Tetragonal La2CoTiO6 from first principles

This crystal was modelled from La2NiTiO6 (P4/mmm; itself made from LaFeO3 by substitution) by replacing Ni by Co.

We optimised the atoms and lattice with plane-wave PBEsol in VASP, keeping the symmetry. For comparison we relaxed it with the machine-learned potential CHGNet 0.3.0.

Computing times, on virtual CPUs of a shared server
Method | k-points | One run
PBEsol (VASP) | 8×8×4 | 2.5 min on 6 CPUs
CHGNet 0.3.0 | n/a | under 1 s on 1 CPU
One run is the wall time to compute the 10-atom cell from scratch, at fixed geometry with those k-points, plus any analysis of its bands, orbitals and charges, which differs between methods.

A machine-learned potential finds that this structure, once disturbed, distorts and gains at least 83 meV per atom. In a related crystal, the spin moment per atom still moved on a denser k-mesh. PBEsol often misses the gap of magnetic compounds like this one. The density of states is a broadened average over interpolated bands, and can be 20% or more from the value at the Fermi level itself. The spins were started parallel, and another order may lie lower.

The crystal is tetragonal (P4/mmm). Its primitive cell in extended XYZ format, in Å:
10
Lattice="3.8726 0 0 0 3.8726 0 0 0 7.5782" pbc="T T T"
O 1.936 0 0
O 0 1.936 0
O 1.936 1.936 5.667
O 1.936 0 3.789
O 0 1.936 3.789
O 1.936 1.936 1.911
Ti 1.936 1.936 0
Co 1.936 1.936 3.789
La 0 0 5.531
La 0 0 2.048

Property | Method and value
Formation energy (eV/atom) | PBEsol gives −2.930
Spin moment per atom (μB) | PBEsol gives 0.06
Volume per atom (Å³) | PBEsol gives 11.37, CHGNet 0.3.0 gives 12.24
Density of states at E_F (states/eV per atom) | PBEsol gives 0.17

It has no band gap in PBEsol, and the states at the Fermi level are mainly Co d and Ti d.

A sample of this composition has been made, with a cell that fits P21/c (quoted by Nandi et al., 2025).

At 0 K, CHGNet 0.3.0 finds it unstable, with imaginary vibration at the zone centre (down to 62i cm⁻¹).